Relaxed structures: Y3AlN4

Films of Y3AlN4 with (11-20) faces were cut to different thicknesses. Each has the bulk's composition, and bare surfaces. Indices refer to the conventional cell of the ordered crystal (R-3m). The in-plane lattice was held at the bulk's, and all atoms relaxed.

The (11-20) surface of Y3AlN4 (R-3m), 5.0 Å film, relaxed in PBEsol:
24
Lattice="10.8728 -0.0003 0 -1.017 5.6693 0 0 0 16.3253" pbc="T T F"
Y 5.436 0 6.522
Y 2.262 1.58 6.466
Y 7.594 4.089 6.466
N 6.508 2.137 6.562
N 3.348 3.532 6.562
N 9.81 1.044 6.677
N 0.046 4.626 6.677
Al -0.508 2.835 6.893
Al 0 0 8.163
N 3.886 0.719 8.163
Y 8.06 1.353 8.163
N 0.985 2.087 8.163
Y 4.928 2.835 8.163
N 8.871 3.582 8.163
Y 1.795 4.316 8.163
N 5.97 4.951 8.163
Al -0.508 2.835 9.433
N 9.81 1.044 9.648
N 0.046 4.626 9.648
Y 5.436 0 9.803
N 6.508 2.137 9.763
N 3.348 3.532 9.763
Y 2.262 1.58 9.859
Y 7.594 4.089 9.859

The (11-20) surface of Y3AlN4 (R-3m), 6.7 Å film, relaxed in PBEsol:
32
Lattice="10.8728 -0.0003 0 -1.017 5.6693 0 0 0 17.988" pbc="T T F"
Y 2.382 1.544 6.411
Y 7.474 4.125 6.411
Y 5.436 0 6.461
N 9.656 1.067 6.634
N 6.469 2.146 6.618
N 3.386 3.523 6.618
N 0.2 4.602 6.634
Al -0.508 2.835 7.113
Al 0 0 7.527
N 3.894 0.699 7.889
N 5.961 4.97 7.889
N 0.99 1.963 7.989
N 8.866 3.706 7.989
Y 8.032 1.41 8.096
Y 4.928 2.835 8.056
Y 1.824 4.259 8.096
Y 5.436 0 9.932
Y 2.333 1.425 9.891
Y 7.523 4.245 9.891
N 9.375 0.871 9.999
N 0.481 4.798 9.999
N 6.47 2.135 10.099
N 3.386 3.534 10.099
Al -0.508 2.835 10.461
Al 0 0 10.875
N 3.895 0.689 11.37
N 0.708 1.767 11.354
N 9.148 3.902 11.354
N 5.961 4.98 11.37
Y 4.928 2.835 11.527
Y 7.982 1.291 11.577
Y 1.874 4.378 11.577

The (11-20) surface of Y3AlN4 (R-3m), 8.3 Å film, relaxed in PBEsol:
40
Lattice="10.8728 -0.0003 0 -1.017 5.6693 0 0 0 19.6506" pbc="T T F"
Y 5.436 0 6.412
Y 2.113 1.486 6.51
N 6.587 2.205 6.52
N 3.269 3.464 6.52
Y 7.743 4.183 6.51
N 9.842 1.02 6.789
N 0.013 4.649 6.789
Al -0.508 2.835 7.145
N 3.885 0.701 7.912
N 5.971 4.968 7.912
Y 4.928 2.835 7.975
Y 8.02 1.377 8.082
Y 1.836 4.292 8.082
Al 0 0 8.269
N 0.892 2.137 8.303
N 8.964 3.532 8.303
Y 5.436 0 9.825
N 9.628 0.721 9.825
Y 2.386 1.463 9.825
N 6.409 2.102 9.825
Al -0.508 2.835 9.825
N 3.446 3.567 9.825
Y 7.469 4.206 9.825
N 0.228 4.948 9.825
N 0.892 2.137 11.347
N 8.964 3.532 11.347
Al 0 0 11.382
Y 8.02 1.377 11.569
Y 1.836 4.292 11.569
N 3.885 0.701 11.739
Y 4.928 2.835 11.676
N 5.971 4.968 11.739
Al -0.508 2.835 12.506
N 9.842 1.02 12.861
N 0.013 4.649 12.861
Y 2.113 1.486 13.141
N 6.587 2.205 13.131
N 3.269 3.464 13.131
Y 7.743 4.183 13.141
Y 5.436 0 13.238
